Relaxed structures: LaNi3Pb2

Hydrostatic pressure was applied to LaNi3Pb2. The atoms and the lattice relaxed at each pressure.

LaNi3Pb2 (P6/mmm), at 1.5 GPa, relaxed in PBE (VASP):
{"group": "P6/mmm", "cell": {"a": 5.811, "c": 4.097}, "sites": [["La", "1a", 0, 0, 0], ["Ni", "3g", 0, 0.5, 0.5], ["Pb", "2c", "1/3", "2/3", 0]]}

LaNi3Pb2 (P6/mmm), at 3 GPa, relaxed in PBE (VASP):
{"group": "P6/mmm", "cell": {"a": 5.774, "c": 4.084}, "sites": [["La", "1a", 0, 0, 0], ["Ni", "3g", 0, 0.5, 0.5], ["Pb", "2c", "1/3", "2/3", 0]]}

LaNi3Pb2 (P6/mmm), at 4.5 GPa, relaxed in PBE (VASP):
{"group": "P6/mmm", "cell": {"a": 5.74, "c": 4.073}, "sites": [["La", "1a", 0, 0, 0], ["Ni", "3g", 0, 0.5, 0.5], ["Pb", "2c", "1/3", "2/3", 0]]}
